Relaxed structures: PtLiSi

Biaxial strain was applied to PtLiSi in the (001) plane. Positive strain is tensile. Indices refer to the conventional cell of the ordered crystal (F-43m). The atoms and the rest of the lattice relaxed, so that the only stress is the imposed one.

PtLiSi (F-43m), relaxed in PBEsol (VASP):
{"group": "F-43m", "cell": {"a": 5.67}, "sites": [["Li", "4d", 0.25, 0.25, 0.75], ["Pt", "4a", 0, 0, 0], ["Si", "4c", 0.25, 0.25, 0.25]]}

PtLiSi (F-43m), relaxed in LDA (GPAW):
{"group": "F-43m", "cell": {"a": 5.638}, "sites": [["Li", "4c", 0.25, 0.25, 0.25], ["Pt", "4a", 0, 0, 0], ["Si", "4d", 0.25, 0.25, 0.75]]}

PtLiSi (F-43m), relaxed in r2SCAN (GPAW):
{"group": "F-43m", "cell": {"a": 5.704}, "sites": [["Li", "4c", 0.25, 0.25, 0.25], ["Pt", "4a", 0, 0, 0], ["Si", "4d", 0.25, 0.25, 0.75]]}

PtLiSi (F-43m), relaxed in AM05 (SIESTA):
{"group": "F-43m", "cell": {"a": 5.698}, "sites": [["Li", "4d", 0.25, 0.25, 0.75], ["Pt", "4a", 0, 0, 0], ["Si", "4c", 0.25, 0.25, 0.25]]}

PtLiSi (F-43m), +1% biaxial strain in the (001) plane, relaxed in PBEsol (VASP):
{"group": "I-4m2", "cell": {"a": 4.05, "c": 5.59}, "sites": [["Li", "2c", 0, 0.5, 0.25], ["Pt", "2a", 0, 0, 0], ["Si", "2d", 0, 0.5, 0.75]]}

PtLiSi (F-43m), +1% biaxial strain in the (001) plane, relaxed in AM05 (SIESTA):
{"group": "I-4m2", "cell": {"a": 4.069, "c": 5.617}, "sites": [["Li", "2c", 0, 0.5, 0.25], ["Pt", "2a", 0, 0, 0], ["Si", "2d", 0, 0.5, 0.75]]}

PtLiSi (F-43m), +2% biaxial strain in the (001) plane, relaxed in PBEsol (VASP):
{"group": "I-4m2", "cell": {"a": 4.09, "c": 5.519}, "sites": [["Li", "2c", 0, 0.5, 0.25], ["Pt", "2a", 0, 0, 0], ["Si", "2d", 0, 0.5, 0.75]]}

PtLiSi (F-43m), +2% biaxial strain in the (001) plane, relaxed in AM05 (SIESTA):
{"group": "I-4m2", "cell": {"a": 4.11, "c": 5.544}, "sites": [["Li", "2c", 0, 0.5, 0.25], ["Pt", "2a", 0, 0, 0], ["Si", "2d", 0, 0.5, 0.75]]}

PtLiSi (F-43m), +3% biaxial strain in the (001) plane, relaxed in PBEsol (VASP):
{"group": "I-4m2", "cell": {"a": 4.13, "c": 5.452}, "sites": [["Li", "2c", 0, 0.5, 0.25], ["Pt", "2a", 0, 0, 0], ["Si", "2d", 0, 0.5, 0.75]]}

PtLiSi (F-43m), +3% biaxial strain in the (001) plane, relaxed in LDA (GPAW):
{"group": "I-4m2", "cell": {"a": 4.106, "c": 5.415}, "sites": [["Li", "2c", 0, 0.5, 0.25], ["Pt", "2a", 0, 0, 0], ["Si", "2d", 0, 0.5, 0.75]]}

PtLiSi (F-43m), +3% biaxial strain in the (001) plane, relaxed in r2SCAN (GPAW):
{"group": "I-4m2", "cell": {"a": 4.154, "c": 5.489}, "sites": [["Li", "2c", 0, 0.5, 0.25], ["Pt", "2a", 0, 0, 0], ["Si", "2d", 0, 0.5, 0.75]]}

PtLiSi (F-43m), +3% biaxial strain in the (001) plane, relaxed in AM05 (SIESTA):
{"group": "I-4m2", "cell": {"a": 4.15, "c": 5.473}, "sites": [["Li", "2c", 0, 0.5, 0.25], ["Pt", "2a", 0, 0, 0], ["Si", "2d", 0, 0.5, 0.75]]}

PtLiSi (F-43m), +3% biaxial strain in the (001) plane, other dimensions held, relaxed in PBEsol (VASP):
{"group": "I-4m2", "cell": {"a": 4.13, "c": 5.67}, "sites": [["Li", "2c", 0, 0.5, 0.25], ["Pt", "2a", 0, 0, 0], ["Si", "2d", 0, 0.5, 0.75]]}

PtLiSi (F-43m), +3% biaxial strain in the (001) plane, other dimensions held, relaxed in AM05 (SIESTA):
{"group": "I-4m2", "cell": {"a": 4.15, "c": 5.698}, "sites": [["Li", "2c", 0, 0.5, 0.25], ["Pt", "2a", 0, 0, 0], ["Si", "2d", 0, 0.5, 0.75]]}
